Relaxed structures: Ta4Mo

The outermost plane of Ta on both faces of a (001) film of Ta4Mo was replaced by V, Zr or Nb. The film has 5 atoms in its cell. They relaxed, at the in-plane lattice that an earlier step gave it.

A (001) film of Ta4Mo, about 8 Å thick ({100} on the underlying cubic axes), relaxed in PBEsol (our DFT code):
5
Lattice="3.2328 0 0 0 3.2328 0 0 0 19.5335" pbc="T T F"
Ta 1.616 1.616 6.672
Ta 0 0 8.173
Mo 1.616 1.616 9.767
Ta 0 0 11.36
Ta 1.616 1.616 12.861

A (001) film of Ta4Mo, about 8 Å thick ({100} on the underlying cubic axes), relaxed in rVV10 (VASP):
5
Lattice="3.2328 0 0 0 3.2328 0 0 0 19.5335" pbc="T T F"
Ta 1.616 1.616 6.442
Ta 0 0 8.123
Mo 1.616 1.616 9.767
Ta 0 0 11.41
Ta 1.616 1.616 13.091

A (001) film of Ta4Mo, about 8 Å thick ({100} on the underlying cubic axes), relaxed in r2SCAN (GPAW):
5
Lattice="3.2328 0 0 0 3.2328 0 0 0 19.5335" pbc="T T F"
Ta 1.616 1.616 6.609
Ta 0 0 8.156
Mo 1.616 1.616 9.767
Ta 0 0 11.377
Ta 1.616 1.616 12.924

A (001) film of Ta4Mo, about 8 Å thick ({100} on the underlying cubic axes), relaxed in TM (VASP):
5
Lattice="3.2328 0 0 0 3.2328 0 0 0 19.5335" pbc="T T F"
Ta 1.616 1.616 6.625
Ta 0 0 8.164
Mo 1.616 1.616 9.767
Ta 0 0 11.369
Ta 1.616 1.616 12.908

A (001) film of Ta4Mo, about 8 Å thick ({100} on the underlying cubic axes), with V for the outermost Ta, relaxed in PBEsol (our DFT code):
5
Lattice="3.2328 0 0 0 3.2328 0 0 0 19.1895" pbc="T T F"
V 1.616 1.616 6.709
Ta 0 0 8
Mo 1.616 1.616 9.595
Ta 0 0 11.19
V 1.616 1.616 12.48

A (001) film of Ta4Mo, about 8 Å thick ({100} on the underlying cubic axes), with V for the outermost Ta, relaxed in rVV10 (VASP):
5
Lattice="3.2328 0 0 0 3.2328 0 0 0 19.1895" pbc="T T F"
V 1.616 1.616 6.575
Ta 0 0 7.946
Mo 1.616 1.616 9.595
Ta 0 0 11.244
V 1.616 1.616 12.615

A (001) film of Ta4Mo, about 8 Å thick ({100} on the underlying cubic axes), with V for the outermost Ta, relaxed in r2SCAN (GPAW):
5
Lattice="3.2328 0 0 0 3.2328 0 0 0 19.1895" pbc="T T F"
V 1.616 1.616 6.653
Ta 0 0 7.983
Mo 1.616 1.616 9.595
Ta 0 0 11.207
V 1.616 1.616 12.536

A (001) film of Ta4Mo, about 8 Å thick ({100} on the underlying cubic axes), with V for the outermost Ta, relaxed in TM (VASP):
5
Lattice="3.2328 0 0 0 3.2328 0 0 0 19.1895" pbc="T T F"
V 1.616 1.616 6.628
Ta 0 0 7.982
Mo 1.616 1.616 9.595
Ta 0 0 11.207
V 1.616 1.616 12.561

A (001) film of Ta4Mo, about 8 Å thick ({100} on the underlying cubic axes), with Zr for the outermost Ta, spin-polarized, relaxed in PBEsol (our DFT code):
5
Lattice="3.2328 0 0 0 3.2328 0 0 0 19.1895" pbc="T T F"
Zr 1.616 1.616 6.205
Ta 0 0 8.033
Mo 1.616 1.616 9.595
Ta 0 0 11.157
Zr 1.616 1.616 12.984

A (001) film of Ta4Mo, about 8 Å thick ({100} on the underlying cubic axes), with Zr for the outermost Ta, spin-polarized, relaxed in rVV10 (VASP):
5
Lattice="3.2328 0 0 0 3.2328 0 0 0 19.1895" pbc="T T F"
Zr 1.616 1.616 6.064
Ta 0 0 7.975
Mo 1.616 1.616 9.595
Ta 0 0 11.215
Zr 1.616 1.616 13.126

A (001) film of Ta4Mo, about 8 Å thick ({100} on the underlying cubic axes), with Zr for the outermost Ta, spin-polarized, relaxed in r2SCAN (GPAW):
5
Lattice="3.2328 0 0 0 3.2328 0 0 0 19.1895" pbc="T T F"
Zr 1.616 1.616 6.151
Ta 0 0 8.015
Mo 1.616 1.616 9.595
Ta 0 0 11.174
Zr 1.616 1.616 13.039

A (001) film of Ta4Mo, about 8 Å thick ({100} on the underlying cubic axes), with Nb for the outermost Ta, relaxed in PBEsol (our DFT code):
5
Lattice="3.2328 0 0 0 3.2328 0 0 0 19.1895" pbc="T T F"
Nb 1.616 1.616 6.465
Ta 0 0 8.005
Mo 1.616 1.616 9.595
Ta 0 0 11.185
Nb 1.616 1.616 12.724

A (001) film of Ta4Mo, about 8 Å thick ({100} on the underlying cubic axes), with Nb for the outermost Ta, relaxed in rVV10 (VASP):
5
Lattice="3.2328 0 0 0 3.2328 0 0 0 19.1895" pbc="T T F"
Nb 1.616 1.616 6.266
Ta 0 0 7.957
Mo 1.616 1.616 9.595
Ta 0 0 11.233
Nb 1.616 1.616 12.924

A (001) film of Ta4Mo, about 8 Å thick ({100} on the underlying cubic axes), with Nb for the outermost Ta, relaxed in r2SCAN (GPAW):
5
Lattice="3.2328 0 0 0 3.2328 0 0 0 19.1895" pbc="T T F"
Nb 1.616 1.616 6.372
Ta 0 0 7.987
Mo 1.616 1.616 9.595
Ta 0 0 11.203
Nb 1.616 1.616 12.818
